Relaxed structures: Na5Li3

In Na5Li3, one Na atom in 20 (next to 8 Na) was replaced by Mg, Hf or Bi. All runs used one cell of 32 atoms, in which the atoms and the lattice relaxed.

Na5Li3 (Im-3m), relaxed in r2SCAN (VASP):
{"group": "Im-3m", "cell": {"a": 7.958}, "sites": [["Li", "6b", 0, 0, 0.5], ["Na", "2a", 0, 0, 0], ["Na", "8c", 0.25, 0.25, 0.25]]}

Na5Li3 (Im-3m), relaxed in OFR2 (VASP):
{"group": "Im-3m", "cell": {"a": 7.701}, "sites": [["Li", "6b", 0, 0, 0.5], ["Na", "2a", 0, 0, 0], ["Na", "8c", 0.25, 0.25, 0.25]]}

Mg substituting for Na (next to 8 Na) in Na5Li3 (Im-3m), 1 in 20, relaxed in r2SCAN (VASP):
{"group": "Fm-3m", "cell": {"a": 15.8}, "sites": [["Li", "24d", 0, 0.25, 0.25], ["Li", "24e", 0, 0, 0.2578], ["Mg", "4b", 0, 0, 0.5], ["Na", "4a", 0, 0, 0], ["Na", "8c", 0.25, 0.25, 0.25], ["Na", "32f", 0.1237, 0.1237, 0.3763], ["Na", "32f", 0.1239, 0.1239, 0.1239]]}

Mg substituting for Na (next to 8 Na) in Na5Li3 (Im-3m), 1 in 20, relaxed in PBEsol (GPAW):
{"group": "Fm-3m", "cell": {"a": 15.622}, "sites": [["Li", "24d", 0, 0.25, 0.25], ["Li", "24e", 0, 0, 0.2545], ["Mg", "4b", 0, 0, 0.5], ["Na", "4a", 0, 0, 0], ["Na", "8c", 0.25, 0.25, 0.25], ["Na", "32f", 0.1234, 0.1234, 0.3766], ["Na", "32f", 0.1246, 0.1246, 0.1246]]}

Hf substituting for Na (next to 8 Na) in Na5Li3 (Im-3m), 1 in 20, relaxed in r2SCAN (VASP):
{"group": "Fm-3m", "cell": {"a": 15.688}, "sites": [["Hf", "4b", 0, 0, 0.5], ["Li", "24d", 0, 0.25, 0.25], ["Li", "24e", 0, 0, 0.2684], ["Na", "4a", 0, 0, 0], ["Na", "8c", 0.25, 0.25, 0.25], ["Na", "32f", 0.1236, 0.1236, 0.1236], ["Na", "32f", 0.1245, 0.1245, 0.3755]]}

Hf substituting for Na (next to 8 Na) in Na5Li3 (Im-3m), 1 in 20, relaxed in PBEsol (GPAW):
{"group": "Fm-3m", "cell": {"a": 15.526}, "sites": [["Hf", "4b", 0, 0, 0.5], ["Li", "24d", 0, 0.25, 0.25], ["Li", "24e", 0, 0, 0.2697], ["Na", "4a", 0, 0, 0], ["Na", "8c", 0.25, 0.25, 0.25], ["Na", "32f", 0.1236, 0.1236, 0.1236], ["Na", "32f", 0.125, 0.125, 0.375]]}

Bi substituting for Na (next to 8 Na) in Na5Li3 (Im-3m), 1 in 20, relaxed in r2SCAN (VASP) (doubtful):
{"group": "Fm-3m", "cell": {"a": 15.704}, "sites": [["Bi", "4b", 0, 0, 0.5], ["Li", "24d", 0, 0.25, 0.25], ["Li", "24e", 0, 0, 0.2575], ["Na", "4a", 0, 0, 0], ["Na", "8c", 0.25, 0.25, 0.25], ["Na", "32f", 0.1201, 0.1201, 0.3799], ["Na", "32f", 0.1251, 0.1251, 0.1251]]}

Bi substituting for Na (next to 8 Na) in Na5Li3 (Im-3m), 1 in 20, relaxed in PBEsol (GPAW):
{"group": "Fm-3m", "cell": {"a": 15.562}, "sites": [["Bi", "4b", 0, 0, 0.5], ["Li", "24d", 0, 0.25, 0.25], ["Li", "24e", 0, 0, 0.259], ["Na", "4a", 0, 0, 0], ["Na", "8c", 0.25, 0.25, 0.25], ["Na", "32f", 0.1214, 0.1214, 0.3786], ["Na", "32f", 0.1246, 0.1246, 0.1246]]}
